Crystal record: YFe2SiC (Cmcm)

The starting structure is Materials Project mp-1206116.

VASP relaxed the atoms and the lattice in PBE, with PBE PAW potentials (C, Si, Fe_pv, Y_sv), a 520 eV cutoff, Gaussian smearing of 0.1 eV and 7×4×3 k-points along the computed cell's own vectors. The spins are collinear and spin–orbit coupling is left out, so no moment has an orbital part. An atom's moment is the part within a sphere round it, so the atoms' moments needn't add up to the cell's. In a test, such moments on V to Ni lay typically 0.2 to 0.4 μB from measured ordered moments. In a test, a search of spin orders like the one below ended with antiparallel spins for three in four known antiferromagnets, and with parallel ones for seven in eight ferromagnets.

Computing times, on virtual CPUs of a shared server
Method | k-points | Work | Runs | Total CPU time
PBE (VASP) | 7×4×3 | 1 cell of 20 atoms, relaxed | 12 | 5 h
A total includes any relaxation, mostly from another method's geometry, and further runs for band edges, spin states, other properties or references, whose cells and meshes can differ.

The PBE formation energy is against the pure elements, each relaxed by the same method, and has no fitted corrections. In a test on known compounds, such values lay typically 0.05 eV per atom from measured enthalpies, and over 0.18 in one case of ten. It doesn't show whether the crystal is stable against other compounds.

Net spin moment of the 20-atom cell: PBE gives 0.00 μB
Formation energy: PBE gives −0.538 eV/atom
Volume: PBE gives 13.19 Å³ per atom

In PBE the state given has antiparallel spins that cancel, and no gap or one of under 0.1 eV. Its spins started with sizes of 3 μB on Fe. The cell was doubled to hold this order. The crystal was first relaxed from a start with parallel spins, and two other patterns of signs were then tried at that geometry. The lower lay 2 meV per atom of Fe below the first state, so it was relaxed in its turn and is the one given. The first had no atom with a moment of 0.1 μB or more, with a net moment of 0.01 μB for this cell. So small a difference leaves the true order open. The relaxation kept the symmetry of the atoms and their starting spins. Any distortions of under 0.02 Å were then averaged out.

The crystal is orthorhombic (Cmcm). Its 20-atom cell in POSCAR format:
YFe2SiC
1.0
3.7477 0 0
0 0 6.7642
0 -10.403 0
C Si Fe Y
4 4 8 4
Direct
0 0 0
0 0.5 0
0.5 0 0.5
0.5 0.5 0.5
0.5 0.25 0.7702
0.5 0.75 0.2298
0 0.25 0.2702
0 0.75 0.7298
0.5 0.0616 0.334
0.5 0.9384 0.666
0.5 0.5616 0.666
0.5 0.4384 0.334
0 0.0616 0.834
0 0.9384 0.166
0 0.5616 0.166
0 0.4384 0.834
0.5 0.25 0.0498
0.5 0.75 0.9502
0 0.25 0.5498
0 0.75 0.4502

Spin moments in μB, in the same order of atoms:
PBE: 0.00 0.00 0.00 0.00 0.03 −0.03 −0.03 0.03 0.70 −0.70 −0.70 0.70 −0.70 0.70 0.70 −0.70 −0.02 0.02 0.02 −0.02